Relaxed structures: CaCuO2

The amount of Cd in CaCuO2 was varied, by putting it in place of one Cu atom in cells of 64, 32 and 16 atoms. In each cell the atoms and the lattice relaxed.

CaCuO2 (P4/mmm), relaxed in r2SCAN+rVV10 (VASP):
{"group": "P4/mmm", "cell": {"a": 3.834, "c": 3.147}, "sites": [["Ca", "1a", 0, 0, 0], ["Cu", "1d", 0.5, 0.5, 0.5], ["O", "2e", 0, 0.5, 0.5]]}

Cd substituting for Cu in CaCuO2 (P4/mmm), 6.25% Cd, relaxed in r2SCAN (our DFT code):
{"group": "I4/mmm", "cell": {"a": 10.921, "c": 12.637}, "sites": [["Ca", "16n", 0, 0.2494, 0.3744], ["Ca", "16n", 0, 0.2556, 0.1259], ["Cd", "2a", 0, 0, 0], ["Cu", "2b", 0, 0, 0.5], ["Cu", "4c", 0, 0.5, 0], ["Cu", "4d", 0, 0.5, 0.25], ["Cu", "4e", 0, 0, 0.2486], ["Cu", "8f", 0.25, 0.25, 0.25], ["Cu", "8h", 0.2456, 0.2456, 0.5], ["O", "8h", 0.124, 0.124, 0.5], ["O", "8h", 0.1351, 0.1351, 0], ["O", "16k", 0.125, 0.375, 0.25], ["O", "16l", 0.1231, 0.3744, 0.5], ["O", "16m", 0.1249, 0.1249, 0.2489]]}

Cd substituting for Cu in CaCuO2 (P4/mmm), 6.25% Cd, relaxed in PBEsol (our DFT code):
{"group": "I4/mmm", "cell": {"a": 10.873, "c": 12.579}, "sites": [["Ca", "16n", 0, 0.2493, 0.3743], ["Ca", "16n", 0, 0.2557, 0.1259], ["Cd", "2a", 0, 0, 0], ["Cu", "2b", 0, 0, 0.5], ["Cu", "4c", 0, 0.5, 0], ["Cu", "4d", 0, 0.5, 0.25], ["Cu", "4e", 0, 0, 0.2484], ["Cu", "8f", 0.25, 0.25, 0.25], ["Cu", "8h", 0.2454, 0.2454, 0.5], ["O", "8h", 0.1238, 0.1238, 0.5], ["O", "8h", 0.135, 0.135, 0], ["O", "16k", 0.125, 0.375, 0.25], ["O", "16l", 0.1232, 0.3745, 0.5], ["O", "16m", 0.1249, 0.1249, 0.2489]]}

Cd substituting for Cu in CaCuO2 (P4/mmm), 6.25% Cd, relaxed in HSE06 (our DFT code):
{"group": "I4/mmm", "cell": {"a": 10.945, "c": 12.688}, "sites": [["Ca", "16n", 0, 0.2493, 0.3744], ["Ca", "16n", 0, 0.2556, 0.1262], ["Cd", "2a", 0, 0, 0], ["Cu", "2b", 0, 0, 0.5], ["Cu", "4c", 0, 0.5, 0], ["Cu", "4d", 0, 0.5, 0.25], ["Cu", "4e", 0, 0, 0.2491], ["Cu", "8f", 0.25, 0.25, 0.25], ["Cu", "8h", 0.2459, 0.2459, 0.5], ["O", "8h", 0.1249, 0.1249, 0.5], ["O", "8h", 0.1351, 0.1351, 0], ["O", "16k", 0.1251, 0.3749, 0.25], ["O", "16l", 0.1234, 0.3741, 0.5], ["O", "16m", 0.125, 0.125, 0.249]]}

Cd substituting for Cu in CaCuO2 (P4/mmm), 12.5% Cd, relaxed in r2SCAN (our DFT code):
{"group": "I4", "cell": {"a": 7.775, "c": 12.627}, "sites": [["Ca", "8c", 0.2413, 0.2414, 0.7497], ["Ca", "8c", 0.2471, 0.2472, 0.0026], ["Cd", "2a", 0, 0, 0.3533], ["Cu", "2a", 0, 0, 0.1291], ["Cu", "2a", 0, 0, 0.6243], ["Cu", "2a", 0, 0, 0.8784], ["Cu", "4b", 0, 0.5, 0.1275], ["Cu", "4b", 0, 0.5, 0.3763], ["O", "8c", 0, 0.75, 0.1288], ["O", "8c", 0, 0.7507, 0.6263], ["O", "8c", 0.0004, 0.7519, 0.8767], ["O", "8c", 0.0004, 0.7339, 0.3795]]}

Cd substituting for Cu in CaCuO2 (P4/mmm), 12.5% Cd, relaxed in PBEsol (our DFT code):
{"group": "I4", "cell": {"a": 7.739, "c": 12.58}, "sites": [["Ca", "8c", 0.2407, 0.2407, 0.7496], ["Ca", "8c", 0.2477, 0.2478, 0.0023], ["Cd", "2a", 0, 0, 0.3484], ["Cu", "2a", 0, 0, 0.1288], ["Cu", "2a", 0, 0, 0.6247], ["Cu", "2a", 0, 0, 0.8789], ["Cu", "4b", 0, 0.5, 0.1278], ["Cu", "4b", 0, 0.5, 0.3759], ["O", "8c", 0, 0.2502, 0.129], ["O", "8c", 0, 0.2493, 0.6266], ["O", "8c", 0.0002, 0.7519, 0.8766], ["O", "8c", 0.0002, 0.7346, 0.3806]]}

Cd substituting for Cu in CaCuO2 (P4/mmm), 12.5% Cd, relaxed in HSE06 (our DFT code):
{"group": "I4", "cell": {"a": 7.797, "c": 12.675}, "sites": [["Ca", "8c", 0.2427, 0.2429, 0.7496], ["Ca", "8c", 0.2445, 0.2446, 0.003], ["Cd", "2a", 0, 0, 0.3696], ["Cu", "2a", 0, 0, 0.1291], ["Cu", "2a", 0, 0, 0.6239], ["Cu", "2a", 0, 0, 0.8771], ["Cu", "4b", 0, 0.5, 0.1268], ["Cu", "4b", 0, 0.5, 0.3765], ["O", "8c", 0, 0.2497, 0.6257], ["O", "8c", 0.0001, 0.2499, 0.128], ["O", "8c", 0.0006, 0.7496, 0.8766], ["O", "8c", 0.0007, 0.7327, 0.3774]]}

Cd substituting for Cu in CaCuO2 (P4/mmm), 25% Cd, relaxed in r2SCAN (our DFT code):
{"group": "I4mm", "cell": {"a": 7.872, "c": 6.302}, "sites": [["Ca", "8c", 0.241, 0.241, 0.2511], ["Cd", "2a", 0, 0, 0.9371], ["Cu", "2a", 0, 0, 0.5094], ["Cu", "4b", 0, 0.5, 0.004], ["O", "8d", 0, 0.2465, 0.5066], ["O", "8d", 0, 0.265, 0.0086]]}

Cd substituting for Cu in CaCuO2 (P4/mmm), 25% Cd, relaxed in PBEsol (our DFT code):
{"group": "I4mm", "cell": {"a": 7.836, "c": 6.28}, "sites": [["Ca", "8c", 0.2404, 0.2404, 0.2508], ["Cd", "2a", 0, 0, 0.9336], ["Cu", "2a", 0, 0, 0.5098], ["Cu", "4b", 0, 0.5, 0.0037], ["O", "8d", 0, 0.2467, 0.5064], ["O", "8d", 0, 0.2646, 0.01]]}

Cd substituting for Cu in CaCuO2 (P4/mmm), 25% Cd, relaxed in r2SCAN+rVV10 (VASP):
{"group": "I4mm", "cell": {"a": 7.875, "c": 6.269}, "sites": [["Ca", "8c", 0.2411, 0.2411, 0.2517], ["Cd", "2a", 0, 0, 0.9338], ["Cu", "2a", 0, 0, 0.5075], ["Cu", "4b", 0, 0.5, 0.004], ["O", "8d", 0, 0.2468, 0.5071], ["O", "8d", 0, 0.265, 0.0088]]}

Cd substituting for Cu in CaCuO2 (P4/mmm), 25% Cd, relaxed in HSE06 (our DFT code):
{"group": "I4mm", "cell": {"a": 7.892, "c": 6.323}, "sites": [["Ca", "8c", 0.2425, 0.2425, 0.2507], ["Cd", "2a", 0, 0, 0.9515], ["Cu", "2a", 0, 0, 0.5075], ["Cu", "4b", 0, 0.5, 0.0036], ["O", "8d", 0, 0.2472, 0.5056], ["O", "8d", 0, 0.2655, 0.007]]}
